AgCu2Sn (P21/m)

The starting structure is that of Cu3Sn (Pmmn), with 1/3 of the Cu replaced by Ag in one ordered arrangement.

VASP relaxed the cell in PBE, with PBE PAW potentials (Cu, Ag, Sn_d), a 500 eV cutoff, Gaussian smearing of 0.1 eV. A copy was also relaxed with the machine-learned potential MACE-MPA-0.

Computing times, on virtual CPUs of a shared server
Method | k-points | One run
PBE (VASP) | 8×8×7 | 3.9 min on 4 CPUs
MACE-MPA-0 | n/a | under 1 s on 1 CPU
One run is the wall time to compute the 8-atom cell from scratch, at fixed geometry with those k-points, plus any analysis of its bands, orbitals and charges, which differs between methods.

The density of states is a broadened average over interpolated bands, and can be 20% or more from the value at the Fermi level itself.

Property | PBE | MACE-MPA-0
Formation energy (eV/atom) | 0.042 | 0.044
Volume per atom (Å³) | 16.29 | 16.09
Bulk modulus (GPa) | n/a | 89
Density of states at E_F (states/eV per atom) | 0.28 | n/a

It has no band gap in PBE.

At 0 K, MACE-MPA-0 finds no imaginary vibration in a supercell of 64 atoms. In PBE it is unstable against its elements.

The crystal is monoclinic (P21/m). Its primitive cell in fractional coordinates:
a, b, c = 5.004, 4.49, 5.801 Å; α, β, γ = 90°, 91.75°, 90°
Cu 0.698 0.25 0.7551
Cu 0.8595 0.75 0.9938
Cu 0.1405 0.25 0.0062
Cu 0.302 0.75 0.2449
Ag 0.8223 0.75 0.4957
Ag 0.1777 0.25 0.5043
Sn 0.6517 0.25 0.2208
Sn 0.3483 0.75 0.7792